Relaxed structures from a DFT study of Ce on Li's site in LiNbO3 (R3c)

They can include metastable forms and reference structures, such as a clean host or a free molecule. Learned potentials proposed many of the starting structures, and made any amorphous part.

A periodic cell (1 Ce, 15 Li, 16 Nb and 48 O atoms, charge -2, net moment 1 μB), relaxed in DD-RSH-CAM:
80
Lattice="-5.1376 -8.8986 0 -10.2753 0 0 -5.1376 -2.9662 -9.2559" pbc="T T T"
Li -10.209 -3.025 -9.234
Nb -17.799 -10.377 -8.599
Nb -12.927 -10.31 -8.577
Nb -15.378 -6.08 -8.648
Nb -10.25 -5.967 -8.532
O -9.3 -10.654 -7.747
O -14.915 -4.427 -7.674
O -6.698 -2.716 -7.75
O -14.505 -10.551 -7.629
O -12.232 -8.85 -7.613
O -14.394 -7.295 -7.631
O -9.281 -7.252 -7.599
O -6.759 -6.231 -7.626
O -11.905 -6.144 -7.648
O -9.636 -4.411 -7.637
O -11.798 -2.814 -7.625
O -17.35 -8.892 -7.508
Li -10.252 -8.983 -7.093
Li -7.649 -4.474 -7.078
Li -12.842 -4.493 -7.026
Li -15.405 -8.946 -6.906
Nb -5.059 -2.974 -6.356
Nb -7.624 -7.409 -6.278
Nb -12.845 -7.429 -6.242
Nb -10.251 -2.984 -6.224
O -10.841 -10.296 -5.439
O -13.512 -5.911 -5.398
O -8.324 -5.87 -5.356
O -13.752 -3.211 -5.411
O -16.042 -10.361 -5.335
O -13.792 -8.711 -5.283
O -16.32 -7.614 -5.255
O -11.213 -7.596 -5.318
O -11.193 -4.269 -5.299
O -6.153 -4.164 -5.332
O -8.619 -3.119 -5.347
O -8.664 -8.662 -5.222
Li -12.718 -10.352 -4.793
Li -10.206 -5.94 -4.694
Li -5.15 -5.844 -4.706
Li -12.793 -1.57 -4.726
Nb -10.237 -8.915 -4.07
Nb -15.403 -8.929 -3.952
Nb -12.806 -4.508 -4.004
Nb -7.678 -4.504 -4.037
O -11.925 -9.205 -3.112
O -6.689 -5.733 -3.08
O -9.352 -4.687 -3.059
O -9.722 -7.418 -2.974
O -11.896 -5.785 -3.006
O -4.277 -4.627 -2.987
O -12.295 -2.836 -3.034
O -4.207 -1.334 -3.012
O -7.125 -2.987 -2.95
O -9.353 -1.245 -2.838
O -6.749 -9.08 -2.741
O -14.815 -7.407 -2.739
Li -12.824 -7.503 -2.36
Li -7.651 -7.392 -2.3
Li -10.347 -2.984 -2.323
Li -5.141 -3.01 -2.278
Nb -7.525 -1.534 -1.753
Nb -10.209 -5.925 -1.748
Nb -5.042 -5.785 -1.703
Nb -2.693 -1.524 -1.734
O -13.183 -8.766 -0.765
O -8.326 -8.868 -0.652
O -6.305 -6.993 -0.707
O -8.676 -6.112 -0.703
O -10.88 -4.411 -0.731
O -5.793 -4.338 -0.677
O -3.653 -2.817 -0.683
O -11.404 -1.925 -0.678
O -6.03 -1.698 -0.689
O -11.237 -7.096 -0.598
O -13.835 -6.114 -0.616
O -8.764 -2.627 -0.641
Ce -15.393 -8.911 -0.549
Li -12.815 -4.38 -0.039
Li -7.619 -4.402 -0.043

A periodic cell (1 Ce, 15 Li, 16 Nb and 48 O atoms, charge -3), relaxed in DD-RSH-CAM:
80
Lattice="-5.1376 -8.8986 0 -10.2753 0 0 -5.1376 -2.9662 -9.2559" pbc="T T T"
Li -10.28 -3.013 -9.241
Nb -17.853 -10.377 -8.571
Nb -12.932 -10.358 -8.594
Nb -15.373 -6.079 -8.612
Nb -10.24 -5.962 -8.563
O -9.345 -10.622 -7.766
O -6.684 -2.775 -7.79
O -14.872 -4.418 -7.69
O -14.519 -10.57 -7.565
O -14.415 -7.311 -7.583
O -9.273 -7.261 -7.59
O -11.918 -6.18 -7.611
O -6.745 -6.211 -7.575
O -11.834 -2.784 -7.582
O -17.361 -8.894 -7.51
O -12.292 -8.904 -7.513
O -9.691 -4.424 -7.53
Li -10.293 -8.951 -7.078
Li -7.663 -4.477 -7.067
Li -12.869 -4.489 -7.029
Li -15.413 -8.915 -6.858
Nb -5.085 -2.965 -6.391
Nb -12.808 -7.419 -6.273
Nb -7.662 -7.409 -6.265
Nb -10.214 -2.957 -6.241
O -10.871 -10.307 -5.425
O -13.792 -3.189 -5.41
O -11.186 -7.59 -5.293
O -13.488 -5.852 -5.324
O -8.35 -5.868 -5.317
O -6.171 -4.168 -5.346
O -8.624 -3.119 -5.284
O -16.033 -10.32 -5.216
O -8.669 -8.673 -5.207
O -13.842 -8.616 -5.176
O -16.363 -7.594 -5.234
O -11.271 -4.201 -5.217
Li -12.766 -10.32 -4.763
Li -5.142 -5.842 -4.758
Li -10.252 -5.912 -4.695
Li -12.854 -1.547 -4.71
Nb -10.265 -8.932 -4.061
Nb -15.411 -8.891 -3.958
Nb -12.814 -4.492 -4.019
Nb -7.671 -4.514 -4.025
O -11.927 -9.212 -3.065
O -6.659 -5.748 -3.066
O -4.174 -1.335 -3.055
O -11.866 -5.753 -3.002
O -9.335 -4.7 -3.01
O -4.227 -4.63 -3.024
O -12.325 -2.914 -3
O -9.723 -7.429 -2.942
O -7.093 -3.012 -2.914
O -6.716 -9.086 -2.758
O -14.782 -7.434 -2.743
O -9.327 -1.28 -2.742
Li -12.786 -7.494 -2.363
Li -7.725 -7.37 -2.366
Li -10.363 -3.022 -2.353
Li -5.127 -2.992 -2.298
Nb -10.228 -5.941 -1.726
Nb -5.033 -5.796 -1.684
Nb -7.57 -1.575 -1.74
Nb -2.689 -1.48 -1.715
Ce -15.436 -8.949 -0.782
O -13.286 -8.796 -0.71
O -6.234 -7.029 -0.661
O -8.653 -6.145 -0.697
O -10.878 -4.45 -0.679
O -5.784 -4.344 -0.669
O -11.339 -1.941 -0.65
O -6.045 -1.681 -0.651
O -8.386 -8.875 -0.629
O -11.272 -7.149 -0.607
O -13.793 -6.075 -0.638
O -3.64 -2.786 -0.597
O -8.721 -2.712 -0.585
Li -7.651 -4.418 -0.029
Li -2.564 -4.381 -0.01

A periodic cell (1 Ce, 15 Li, 16 Nb and 48 O atoms, net moment 1 μB), relaxed in DD-RSH-CAM:
80
Lattice="-5.1376 -8.8986 0 -10.2753 0 0 -5.1376 -2.9662 -9.2559" pbc="T T T"
Nb -17.827 -10.364 -8.568
Nb -15.419 -6.071 -8.599
Nb -12.916 -10.281 -8.542
Nb -10.257 -5.96 -8.53
O -9.291 -10.657 -7.775
O -6.701 -2.712 -7.758
O -11.902 -6.148 -7.65
O -14.908 -4.412 -7.714
O -14.511 -10.574 -7.623
O -17.326 -8.873 -7.572
O -12.246 -8.838 -7.597
O -14.401 -7.268 -7.622
O -9.267 -7.252 -7.623
O -6.771 -6.208 -7.606
O -9.645 -4.421 -7.633
O -11.812 -2.803 -7.628
Li -10.247 -8.959 -7.05
Li -7.666 -4.449 -7.072
Li -12.879 -4.465 -7.045
Li -15.406 -8.91 -6.922
Nb -5.105 -2.979 -6.322
Nb -12.837 -7.407 -6.216
Nb -7.67 -7.405 -6.249
Nb -10.265 -2.975 -6.23
O -10.86 -10.322 -5.436
O -13.502 -5.881 -5.357
O -6.169 -4.2 -5.384
O -13.783 -3.211 -5.414
O -16.042 -10.377 -5.323
O -13.802 -8.671 -5.276
O -8.695 -8.712 -5.294
O -16.359 -7.635 -5.267
O -11.202 -7.607 -5.32
O -8.347 -5.899 -5.326
O -11.276 -4.291 -5.319
O -8.648 -3.151 -5.336
Li -12.748 -10.37 -4.739
Li -10.258 -5.932 -4.686
Li -5.163 -5.869 -4.724
Li -12.856 -1.547 -4.726
Nb -15.411 -8.938 -3.955
Nb -10.251 -8.89 -4.019
Nb -12.805 -4.464 -3.978
Nb -7.717 -4.501 -4.014
O -11.886 -9.19 -3.106
O -6.68 -5.708 -3.091
O -4.218 -4.655 -3.066
O -12.282 -2.937 -3.098
O -4.171 -1.347 -3.05
O -9.68 -7.421 -3.004
O -11.876 -5.757 -3.031
O -9.354 -4.681 -3.027
O -7.106 -2.959 -2.982
O -9.316 -1.243 -2.874
O -6.749 -9.132 -2.769
O -14.856 -7.419 -2.749
Li -12.821 -7.497 -2.344
Li -7.656 -7.381 -2.339
Li -10.338 -2.958 -2.348
Li -5.139 -3.012 -2.349
Nb -10.239 -5.912 -1.699
Nb -5.063 -5.812 -1.688
Nb -7.542 -1.572 -1.711
Nb -2.733 -1.48 -1.681
O -13.191 -8.805 -0.766
O -8.336 -8.895 -0.657
O -11.264 -7.159 -0.658
O -6.319 -6.978 -0.709
O -8.696 -6.129 -0.689
O -10.892 -4.447 -0.691
O -5.78 -4.337 -0.719
O -3.635 -2.833 -0.713
O -8.738 -2.65 -0.66
O -11.386 -1.954 -0.738
O -6.013 -1.699 -0.703
Ce -15.404 -8.903 -0.556
O -13.839 -6.127 -0.644
Li -7.65 -4.4 -0.056
Li -2.581 -4.408 -0.015
Li -5.127 -0.028 -0.004

A periodic cell (16 Li, 16 Nb and 48 O atoms), relaxed in HSE06:
80
Lattice="-5.1376 -8.8986 0 -10.2753 0 0 -5.1376 -2.9662 -9.2559" pbc="T T T"
Nb -17.981 -10.382 -8.55
Nb -15.407 -5.935 -8.553
Nb -12.845 -10.389 -8.548
Nb -10.275 -5.936 -8.546
O -14.482 -10.605 -7.673
O -9.342 -10.606 -7.676
O -17.345 -8.866 -7.669
O -12.217 -8.866 -7.669
O -14.414 -7.246 -7.668
O -9.276 -7.246 -7.668
O -11.912 -6.155 -7.677
O -6.77 -6.157 -7.675
O -14.778 -4.413 -7.677
O -9.645 -4.413 -7.673
O -11.847 -2.796 -7.667
O -6.707 -2.8 -7.669
Li -15.411 -8.906 -6.956
Li -10.28 -8.915 -6.954
Li -12.843 -4.451 -6.971
Li -7.701 -4.452 -6.971
Nb -12.849 -7.415 -6.236
Nb -7.704 -7.418 -6.236
Nb -10.277 -2.971 -6.233
Nb -5.141 -2.964 -6.233
O -16.049 -10.35 -5.358
O -10.913 -10.343 -5.371
O -13.851 -8.729 -5.359
O -8.713 -8.73 -5.361
O -16.35 -7.634 -5.351
O -11.213 -7.631 -5.357
O -13.479 -5.893 -5.357
O -8.337 -5.896 -5.363
O -11.274 -4.285 -5.358
O -6.136 -4.279 -5.357
O -13.782 -3.18 -5.352
O -8.643 -3.183 -5.349
Li -10.272 -5.94 -4.681
Li -7.706 -1.491 -4.653
Li -17.983 -10.384 -4.646
Li -15.412 -5.929 -4.641
Nb -15.413 -8.9 -3.918
Nb -10.272 -8.899 -3.919
Nb -12.842 -4.454 -3.921
Nb -7.702 -4.454 -3.922
O -11.91 -9.121 -3.048
O -6.775 -9.121 -3.048
O -14.78 -7.385 -3.039
O -9.635 -7.382 -3.047
O -11.846 -5.763 -3.036
O -6.704 -5.761 -3.039
O -9.336 -4.669 -3.045
O -4.203 -4.671 -3.045
O -12.21 -2.935 -3.043
O -7.071 -2.932 -3.044
O -9.28 -1.315 -3.04
O -4.14 -1.318 -3.043
Li -12.845 -7.427 -2.319
Li -7.703 -7.427 -2.329
Li -10.276 -2.972 -2.342
Li -5.136 -2.974 -2.346
Nb -10.28 -5.924 -1.609
Nb -5.141 -5.939 -1.602
Nb -7.706 -1.481 -1.605
Nb -2.567 -1.487 -1.605
O -13.476 -8.858 -0.735
O -8.34 -8.865 -0.731
O -11.278 -7.242 -0.735
O -6.142 -7.247 -0.728
O -8.648 -6.156 -0.728
O -13.779 -6.145 -0.723
O -10.904 -4.413 -0.738
O -5.773 -4.414 -0.728
O -8.706 -2.798 -0.732
O -3.574 -2.801 -0.728
O -11.214 -1.7 -0.721
O -6.075 -1.7 -0.722
Li -12.847 -4.448 -0.017
Li -7.701 -4.447 -0.016
Li -10.269 -0.008 -0.011
Li -5.139 -0.011 -0.004

A periodic cell (1 Ce, 15 Li, 16 Nb and 48 O atoms, charge +4, net moment 1 μB), relaxed in HSE06:
80
Lattice="-5.1376 -8.8986 0 -10.2753 0 0 -5.1376 -2.9662 -9.2559" pbc="T T T"
Li -12.759 -7.387 -9.231
Li -7.747 -7.347 -9.245
Li -10.264 -3.031 -9.203
Nb -17.786 -10.325 -8.536
Nb -12.935 -10.264 -8.528
Nb -15.403 -6.109 -8.493
Nb -10.271 -5.936 -8.477
O -9.29 -10.674 -7.821
O -14.837 -4.408 -7.801
O -6.638 -2.753 -7.843
O -14.505 -10.581 -7.613
O -17.281 -8.827 -7.598
O -12.218 -8.849 -7.612
O -14.408 -7.34 -7.576
O -9.25 -7.249 -7.636
O -11.927 -6.168 -7.641
O -6.764 -6.161 -7.639
O -9.642 -4.402 -7.627
O -11.799 -2.786 -7.629
Li -10.254 -8.922 -7.058
Li -12.835 -4.436 -7.026
Li -7.692 -4.444 -7.032
Li -15.402 -8.931 -6.802
Nb -5.123 -2.965 -6.259
Nb -12.871 -7.401 -6.179
Nb -7.704 -7.433 -6.189
Nb -10.248 -2.96 -6.194
O -10.886 -10.32 -5.454
O -6.152 -4.258 -5.411
O -13.771 -3.197 -5.408
O -16.028 -10.348 -5.29
O -13.833 -8.715 -5.252
O -8.691 -8.745 -5.333
O -16.36 -7.629 -5.262
O -11.184 -7.592 -5.324
O -13.504 -5.893 -5.326
O -8.345 -5.876 -5.342
O -11.276 -4.285 -5.317
O -8.618 -3.152 -5.332
Li -17.994 -10.42 -4.793
Li -12.777 -10.391 -4.743
Li -10.257 -5.898 -4.693
Li -5.161 -5.877 -4.707
Nb -10.348 -8.806 -4.008
Nb -7.711 -4.508 -3.989
Nb -12.773 -4.436 -3.96
Nb -15.425 -8.902 -3.876
O -11.918 -9.156 -3.093
O -6.667 -5.723 -3.073
O -9.33 -4.687 -3.05
O -4.215 -4.651 -3.067
O -7.067 -2.923 -3.06
O -4.23 -1.374 -3.101
O -9.648 -7.399 -3.017
O -11.847 -5.741 -3.015
O -12.234 -2.915 -3.035
O -6.745 -9.129 -2.879
O -14.815 -7.465 -2.832
O -9.368 -1.275 -2.832
Li -10.246 -3.039 -2.486
Li -5.192 -3.006 -2.43
Li -12.826 -7.458 -2.321
Li -7.651 -7.372 -2.326
Nb -2.892 -1.487 -1.781
Nb -10.251 -5.919 -1.654
Nb -5.054 -5.733 -1.681
Nb -7.579 -1.628 -1.69
O -13.273 -8.831 -0.77
O -6.238 -7.099 -0.752
O -8.324 -8.901 -0.713
O -11.256 -7.207 -0.705
O -13.829 -6.167 -0.68
O -8.652 -6.14 -0.702
O -10.858 -4.395 -0.723
O -5.797 -4.354 -0.715
O -3.625 -2.825 -0.726
O -8.751 -2.703 -0.688
O -11.392 -1.874 -0.652
O -6.037 -1.709 -0.702
Ce -15.34 -8.819 -0.389

A periodic cell (1 Ce, 15 Li, 16 Nb and 48 O atoms, charge -2, net moment 1 μB), relaxed in HSE06:
80
Lattice="-5.1376 -8.8986 0 -10.2753 0 0 -5.1376 -2.9662 -9.2559" pbc="T T T"
Li -10.211 -3.025 -9.218
Nb -17.803 -10.378 -8.6
Nb -12.928 -10.312 -8.583
Nb -15.378 -6.089 -8.646
Nb -10.253 -5.971 -8.535
O -9.317 -10.631 -7.759
O -6.702 -2.742 -7.761
O -14.89 -4.422 -7.693
O -14.52 -10.534 -7.621
O -12.228 -8.852 -7.598
O -14.402 -7.318 -7.626
O -9.283 -7.274 -7.606
O -6.769 -6.207 -7.627
O -11.919 -6.123 -7.642
O -9.625 -4.412 -7.625
O -11.809 -2.829 -7.62
O -17.326 -8.888 -7.512
Li -10.261 -8.978 -7.088
Li -7.654 -4.468 -7.068
Li -12.854 -4.485 -7.021
Li -15.403 -8.938 -6.883
Nb -5.065 -2.97 -6.363
Nb -7.626 -7.409 -6.278
Nb -12.838 -7.422 -6.241
Nb -10.247 -2.98 -6.227
O -10.868 -10.296 -5.443
O -13.528 -5.891 -5.379
O -8.352 -5.87 -5.355
O -13.744 -3.194 -5.421
O -16.053 -10.353 -5.314
O -16.31 -7.598 -5.256
O -11.192 -7.582 -5.326
O -11.206 -4.277 -5.28
O -6.15 -4.186 -5.346
O -8.605 -3.102 -5.344
O -13.789 -8.702 -5.246
O -8.651 -8.684 -5.227
Li -12.727 -10.353 -4.774
Li -10.216 -5.935 -4.683
Li -5.153 -5.844 -4.704
Li -12.801 -1.571 -4.713
Nb -10.238 -8.919 -4.072
Nb -15.4 -8.929 -3.952
Nb -12.809 -4.507 -4.013
Nb -7.681 -4.506 -4.04
O -11.931 -9.19 -3.112
O -6.684 -5.753 -3.089
O -9.364 -4.664 -3.059
O -9.699 -7.412 -2.979
O -11.903 -5.799 -3.013
O -4.267 -4.609 -3.01
O -7.098 -2.991 -2.956
O -12.289 -2.859 -3.048
O -4.21 -1.356 -3.026
O -6.753 -9.074 -2.767
O -14.801 -7.418 -2.755
O -9.353 -1.272 -2.843
Li -12.813 -7.502 -2.361
Li -7.649 -7.387 -2.291
Li -10.353 -2.996 -2.331
Li -5.134 -3.009 -2.271
Nb -7.524 -1.54 -1.753
Nb -10.21 -5.927 -1.746
Nb -5.04 -5.788 -1.705
Nb -2.694 -1.52 -1.733
O -13.193 -8.769 -0.765
O -8.347 -8.861 -0.66
O -6.297 -6.992 -0.701
O -8.661 -6.089 -0.701
O -10.908 -4.419 -0.732
O -5.806 -4.336 -0.681
O -3.638 -2.824 -0.684
O -11.386 -1.925 -0.698
O -6.013 -1.686 -0.691
O -11.221 -7.121 -0.603
O -13.81 -6.102 -0.632
O -8.751 -2.655 -0.642
Ce -15.401 -8.897 -0.549
Li -12.818 -4.383 -0.035
Li -7.623 -4.411 -0.016

A periodic cell (1 Ce, 15 Li, 16 Nb and 48 O atoms, charge -3), relaxed in HSE06:
80
Lattice="-5.1376 -8.8986 0 -10.2753 0 0 -5.1376 -2.9662 -9.2559" pbc="T T T"
Li -12.778 -7.35 -9.245
Li -7.701 -7.356 -9.24
Li -10.255 -3.048 -9.202
Nb -17.819 -10.38 -8.586
Nb -15.386 -6.097 -8.627
Nb -10.295 -5.986 -8.558
Nb -12.908 -10.267 -8.545
O -9.331 -10.623 -7.739
O -14.899 -4.424 -7.674
O -6.726 -2.746 -7.75
O -14.523 -10.517 -7.616
O -12.193 -8.831 -7.582
O -14.421 -7.324 -7.595
O -9.298 -7.28 -7.614
O -6.792 -6.188 -7.618
O -11.954 -6.126 -7.612
O -9.634 -4.448 -7.605
O -11.823 -2.811 -7.582
O -17.339 -8.875 -7.511
Li -10.233 -8.959 -7.089
Li -7.682 -4.487 -7.076
Li -15.411 -8.913 -6.863
Li -12.816 -4.469 -6.942
Nb -5.073 -2.971 -6.355
Nb -7.637 -7.389 -6.271
Nb -10.21 -2.962 -6.26
Nb -12.842 -7.395 -6.208
O -10.885 -10.294 -5.428
O -13.772 -3.175 -5.394
O -13.798 -8.724 -5.297
O -11.199 -7.567 -5.285
O -16.349 -7.541 -5.265
O -13.543 -5.898 -5.335
O -8.385 -5.85 -5.346
O -11.336 -4.311 -5.283
O -6.174 -4.181 -5.339
O -8.619 -3.08 -5.278
O -16.084 -10.295 -5.198
O -8.663 -8.678 -5.218
Li -12.74 -10.334 -4.765
Li -10.252 -5.88 -4.72
Li -5.142 -5.847 -4.657
Li -12.814 -1.549 -4.73
Nb -10.247 -8.927 -4.063
Nb -15.419 -8.926 -3.975
Nb -12.78 -4.455 -3.957
Nb -7.687 -4.508 -4.032
O -11.929 -9.203 -3.099
O -6.681 -5.77 -3.084
O -4.236 -4.622 -3.108
O -11.912 -5.793 -2.972
O -9.368 -4.671 -3.043
O -12.247 -2.921 -3.039
O -4.182 -1.379 -3.044
O -9.703 -7.435 -2.945
O -7.077 -3.025 -2.918
O -14.764 -7.463 -2.848
O -6.74 -9.113 -2.704
O -9.325 -1.301 -2.714
Li -12.83 -7.503 -2.341
Li -7.638 -7.393 -2.289
Li -10.312 -2.963 -2.304
Li -5.145 -3.036 -2.246
Nb -7.571 -1.556 -1.756
Nb -10.218 -5.936 -1.73
Nb -5.058 -5.81 -1.702
Nb -2.745 -1.476 -1.673
O -13.178 -8.79 -0.719
O -6.347 -7.026 -0.703
O -8.674 -6.09 -0.679
O -10.915 -4.438 -0.7
O -5.829 -4.318 -0.655
O -3.624 -2.868 -0.698
O -11.403 -1.942 -0.67
O -6.008 -1.675 -0.682
Ce -15.395 -8.91 -0.57
O -8.399 -8.897 -0.634
O -11.226 -7.13 -0.582
O -13.824 -6.139 -0.633
O -8.733 -2.707 -0.583

A periodic cell (1 Ce, 15 Li, 16 Nb and 48 O atoms, charge +4, net moment 1 μB), relaxed in DD-RSH-CAM:
80
Lattice="-5.1376 -8.8986 0 -10.2753 0 0 -5.1376 -2.9662 -9.2559" pbc="T T T"
Li -12.819 -7.373 -9.247
Li -7.829 -7.398 -9.197
Li -10.255 -3.034 -9.201
Nb -17.841 -10.323 -8.539
Nb -12.932 -10.266 -8.534
Nb -15.447 -6.011 -8.469
Nb -10.281 -5.922 -8.477
O -9.307 -10.671 -7.828
O -14.841 -4.368 -7.779
O -6.629 -2.718 -7.828
O -14.488 -10.599 -7.619
O -17.326 -8.817 -7.623
O -12.243 -8.841 -7.623
O -14.425 -7.273 -7.622
O -9.251 -7.214 -7.622
O -11.914 -6.17 -7.623
O -6.755 -6.147 -7.577
O -9.667 -4.399 -7.622
O -11.802 -2.743 -7.635
Li -10.254 -8.903 -7.107
Li -12.816 -4.425 -7.024
Li -7.717 -4.411 -7.025
Li -15.409 -8.904 -6.865
Nb -5.126 -2.979 -6.267
Nb -12.85 -7.399 -6.191
Nb -7.711 -7.421 -6.172
Nb -10.27 -2.944 -6.196
O -10.879 -10.315 -5.408
O -6.169 -4.215 -5.405
O -13.804 -3.208 -5.406
O -16.02 -10.346 -5.283
O -13.847 -8.701 -5.289
O -8.69 -8.743 -5.348
O -16.375 -7.636 -5.254
O -11.214 -7.63 -5.305
O -13.494 -5.897 -5.336
O -8.344 -5.886 -5.294
O -11.302 -4.266 -5.342
O -8.654 -3.174 -5.321
Li -10.293 -5.919 -4.823
Li -12.839 -10.397 -4.721
Li -5.166 -5.87 -4.7
Li -12.838 -1.532 -4.732
Nb -10.334 -8.96 -4.039
Nb -12.781 -4.462 -3.963
Nb -7.747 -4.484 -3.95
Nb -15.39 -8.877 -3.901
O -11.853 -9.158 -3.061
O -6.683 -5.692 -3.067
O -4.204 -4.666 -3.06
O -12.258 -2.94 -3.073
O -4.125 -1.318 -3.056
O -9.597 -7.419 -3.041
O -11.816 -5.747 -3.041
O -9.342 -4.644 -2.975
O -7.075 -2.915 -3.049
O -14.821 -7.439 -2.857
O -9.28 -1.226 -2.877
O -6.647 -9.143 -2.835
Li -10.287 -2.871 -2.46
Li -7.57 -7.428 -2.365
Li -5.142 -2.97 -2.415
Li -12.847 -7.462 -2.329
Nb -10.179 -6.123 -1.814
Nb -5.074 -5.727 -1.672
Nb -7.587 -1.636 -1.654
Nb -2.752 -1.541 -1.675
O -13.309 -8.841 -0.758
O -6.238 -7.095 -0.765
O -11.255 -1.931 -0.751
O -8.244 -8.922 -0.697
O -11.275 -7.166 -0.729
O -13.855 -6.163 -0.684
O -8.689 -6.159 -0.7
O -5.788 -4.353 -0.702
O -3.615 -2.83 -0.703
O -8.712 -2.723 -0.679
O -6.029 -1.71 -0.69
O -11.005 -4.502 -0.623
Ce -15.421 -8.891 -0.458
